Relaxed structures: Hf2Ge

In Hf2Ge, a fraction x of the Ge atoms was replaced by Al. Every composition used one cell of 12 atoms with 4 of these sites, and the atoms and the lattice relaxed.

Hf4AlGe (I422), relaxed in PBEsol (VASP):
{"group": "I422", "cell": {"a": 6.64, "c": 5.222}, "sites": [["Al", "2b", 0, 0, 0.5], ["Ge", "2a", 0, 0, 0], ["Hf", "8j", 0.1534, 0.3466, 0.25]]}

Hf2Al (I4/mcm), relaxed in PBEsol (VASP):
{"group": "I4/mcm", "cell": {"a": 6.748, "c": 5.205}, "sites": [["Al", "4a", 0, 0, 0.25], ["Hf", "8h", 0.1512, 0.3488, 0.5]]}
